Relaxed structures: CoNi2Al2

The outermost plane of Al on both faces of a (10-11) film of CoNi2Al2 was replaced by Si, Cu or In. The film has 20 atoms in its cell. They relaxed, at the in-plane lattice that an earlier step gave it.

A (10-11) film of CoNi2Al2, about 9 Å thick (on the ordered crystal's own axes), spin-polarized, relaxed in PBEsol:
20
Lattice="9.7961 0.0007 0 -0.3544 2.6105 0 0 0 21.6445" pbc="T T F"
Ni 4.668 0.634 7.08
Al 8.108 2.43 7.117
Al 2.39 0.325 7.379
Co 0.296 1.37 7.875
Ni 6.028 2.148 8.29
Ni 3.752 1.839 8.979
Al 7.712 1.047 9.5
Al 1.689 1.559 9.853
Co 9.412 2.607 9.876
Ni 5.468 0.742 10.41
Ni 3.264 0.443 11.234
Co 8.762 1.19 11.768
Al 6.689 2.237 11.792
Al 1.021 0.139 12.144
Ni 4.626 1.957 12.666
Ni 2.35 1.648 13.354
Co 8.082 2.427 13.77
Al 6.342 0.861 14.265
Al 0.27 1.366 14.528
Ni 4.064 0.552 14.565

A (10-11) film of CoNi2Al2, about 9 Å thick (on the ordered crystal's own axes), spin-polarized, relaxed in r2SCAN (doubtful):
20
Lattice="9.7961 0.0007 0 -0.3544 2.6105 0 0 0 21.6445" pbc="T T F"
Ni 4.711 0.64 7.052
Al 8.065 2.424 7.184
Al 2.439 0.331 7.385
Co 0.315 1.372 7.808
Ni 6.017 2.146 8.33
Ni 3.761 1.84 8.967
Al 7.676 1.042 9.559
Al 1.683 1.558 9.822
Co 9.386 2.604 9.823
Ni 5.461 0.741 10.447
Ni 3.271 0.444 11.197
Co 8.788 1.193 11.821
Al 6.695 2.238 11.822
Al 1.056 0.143 12.086
Ni 4.617 1.956 12.677
Ni 2.361 1.65 13.314
Co 8.063 2.424 13.836
Al 6.294 0.854 14.26
Al 0.313 1.372 14.46
Ni 4.022 0.546 14.592

A (10-11) film of CoNi2Al2, about 9 Å thick (on the ordered crystal's own axes), with Si for the outermost Al, spin-polarized, relaxed in PBEsol:
20
Lattice="9.7961 0.0007 0 -0.3544 2.6105 0 0 0 20.4818" pbc="T T F"
Ni 4.891 0.664 6.498
Al 2.617 0.355 6.668
Si 8.291 2.455 6.967
Co 0.466 1.393 7.061
Ni 6.218 2.173 7.752
Ni 3.9 1.859 8.366
Al 1.732 1.564 9.049
Al 7.671 1.042 9.201
Co 9.403 2.606 9.15
Ni 5.482 0.744 9.951
Ni 3.25 0.441 10.53
Al 1.061 0.144 11.281
Co 8.771 1.191 11.332
Al 6.646 2.232 11.432
Ni 4.478 1.937 12.115
Ni 2.16 1.623 12.73
Co 7.912 2.404 13.421
Si 0.087 1.341 13.514
Al 6.116 0.83 13.813
Ni 3.841 0.522 13.984

A (10-11) film of CoNi2Al2, about 9 Å thick (on the ordered crystal's own axes), with Si for the outermost Al, spin-polarized, relaxed in r2SCAN (doubtful):
20
Lattice="9.7961 0.0007 0 -0.3544 2.6105 0 0 0 20.4818" pbc="T T F"
Ni 4.904 0.666 6.456
Al 2.625 0.356 6.675
Co 0.445 1.39 7.02
Si 8.259 2.451 6.969
Ni 6.202 2.171 7.767
Ni 3.897 1.858 8.346
Al 1.731 1.564 9.034
Co 9.401 2.606 9.137
Al 7.661 1.04 9.211
Ni 5.477 0.744 9.966
Ni 3.255 0.442 10.516
Al 1.071 0.145 11.271
Co 8.773 1.191 11.345
Al 6.647 2.232 11.448
Ni 4.481 1.938 12.136
Ni 2.176 1.625 12.715
Si 0.119 1.346 13.513
Co 7.933 2.406 13.461
Al 6.108 0.829 13.807
Ni 3.829 0.52 14.026

A (10-11) film of CoNi2Al2, about 9 Å thick (on the ordered crystal's own axes), with Cu for the outermost Al, spin-polarized, relaxed in PBEsol:
20
Lattice="9.7961 0.0007 0 -0.3544 2.6105 0 0 0 20.4818" pbc="T T F"
Ni 4.473 0.607 6.528
Cu 7.932 2.406 6.488
Al 2.234 0.303 6.917
Co 0.162 1.351 7.364
Ni 5.818 2.119 7.72
Ni 3.607 1.819 8.483
Al 7.674 1.042 8.6
Co 9.281 2.589 9.319
Al 1.552 1.54 9.461
Ni 5.465 0.742 9.795
Ni 3.268 0.444 10.687
Al 6.825 2.256 11.02
Co 8.893 1.207 11.163
Al 1.058 0.144 11.882
Ni 4.771 1.977 11.999
Ni 2.56 1.677 12.762
Co 8.215 2.445 13.118
Al 6.498 0.882 13.565
Ni 4.26 0.578 13.954
Cu 0.446 1.39 13.994

A (10-11) film of CoNi2Al2, about 9 Å thick (on the ordered crystal's own axes), with Cu for the outermost Al, spin-polarized, relaxed in r2SCAN (doubtful):
20
Lattice="9.7961 0.0007 0 -0.3544 2.6105 0 0 0 20.4818" pbc="T T F"
Cu 7.662 2.37 6.317
Ni 4.277 0.581 6.49
Al 2.098 0.285 7.127
Co -0.108 1.315 7.298
Ni 5.621 2.092 7.649
Al 7.508 1.019 8.448
Ni 3.482 1.802 8.536
Co 9.151 2.572 9.247
Al 1.454 1.527 9.633
Ni 5.438 0.738 9.758
Ni 3.294 0.447 10.724
Al 6.924 2.269 10.849
Co 9.023 1.225 11.235
Ni 4.896 1.994 11.946
Al 1.225 0.166 12.034
Ni 2.757 1.704 12.833
Co 8.486 2.481 13.184
Al 6.635 0.901 13.355
Ni 4.455 0.605 13.992
Cu 0.716 1.427 14.165

A (10-11) film of CoNi2Al2, about 9 Å thick (on the ordered crystal's own axes), with In for the outermost Al, spin-polarized, relaxed in PBEsol:
20
Lattice="9.7961 0.0007 0 -0.3544 2.6105 0 0 0 20.4818" pbc="T T F"
In 7.998 2.415 5.934
Ni 4.553 0.618 6.516
Al 2.283 0.31 6.872
Co 0.204 1.357 7.354
Ni 5.919 2.133 7.719
Ni 3.675 1.828 8.442
Al 7.719 1.048 8.732
Co 9.362 2.6 9.331
Al 1.626 1.55 9.374
Ni 5.467 0.742 9.801
Ni 3.265 0.443 10.68
Al 6.752 2.246 11.108
Co 8.812 1.196 11.151
Al 1.014 0.138 11.75
Ni 4.702 1.968 12.04
Ni 2.459 1.663 12.763
Co 8.174 2.439 13.128
Al 6.449 0.876 13.61
Ni 4.18 0.567 13.966
In 0.38 1.381 14.548

A (10-11) film of CoNi2Al2, about 9 Å thick (on the ordered crystal's own axes), with In for the outermost Al, spin-polarized, relaxed in r2SCAN (doubtful):
20
Lattice="9.7961 0.0007 0 -0.3544 2.6105 0 0 0 20.4818" pbc="T T F"
In 7.645 2.367 5.769
Ni 4.449 0.604 6.471
Al 2.221 0.302 6.981
Co 0.016 1.331 7.322
Ni 5.762 2.112 7.703
Ni 3.571 1.814 8.473
Al 7.591 1.031 8.61
Co 9.226 2.582 9.279
Al 1.53 1.537 9.496
Ni 5.445 0.739 9.802
Ni 3.287 0.446 10.68
Al 6.847 2.259 10.986
Co 8.948 1.215 11.203
Al 1.141 0.155 11.872
Ni 4.807 1.982 12.009
Ni 2.616 1.684 12.779
Co 8.362 2.465 13.16
Al 6.511 0.884 13.5
Ni 4.283 0.582 14.011
In 0.733 1.429 14.712
